Computed properties of In4AlAs5 (R3m)

The starting structure is that of InAs (F-43m), with 1/5 of the In replaced by Al in one ordered arrangement.

Method
PBE: plane-wave DFT (VASP), gave the structure
PET-OMAD-S+D3(BJ): machine-learned potential, relaxed for itself

Computing times, on virtual CPUs of a shared server
Method | k-points | One run
PBE (VASP) | 6×6×6 | 2.6 min on 2 CPUs
PET-OMAD-S+D3(BJ) | n/a | under 1 s on 1 CPU
One run is the wall time to compute the 10-atom cell from scratch, at fixed geometry with those k-points, plus any analysis of its bands, orbitals and charges, which differs between methods.

Structure
The crystal is trigonal (R3m). Its primitive cell in JSON:
{"lattice_angstrom": [[-4.3126, 0.0, 0.0], [2.1563, -3.7349, 0.0], [2.1563, 1.245, 17.6009]], "species": ["Al", "As", "As", "As", "As", "As", "In", "In", "In", "In"], "fractional": [[0.0999, 0.05, 0.1499], [0.0061, 0.003, 0.0091], [0.2032, 0.6016, 0.8048], [0.4003, 0.2001, 0.6004], [0.5973, 0.7986, 0.3959], [0.7935, 0.3968, 0.1903], [0.3043, 0.6522, 0.9565], [0.5015, 0.2508, 0.7523], [0.6985, 0.8493, 0.5478], [0.8954, 0.4477, 0.3431]]}

Al has 4 As at 2.48 to 2.59 Å; In has 4 As at 2.66 to 2.69 Å.

Stability
At 0 K, PET-OMAD-S+D3(BJ) finds no imaginary vibration in a supercell of 40 atoms.

Properties
Formation energy (eV/atom): PBE gives −0.269, PET-OMAD-S+D3(BJ) gives −0.157
Bulk modulus (GPa): PET-OMAD-S+D3(BJ) gives 62

mBJ in the program VASP has no result, as it failed a test of convergence. The tight-binding model GFN1-xTB has no result, as it failed a test of convergence.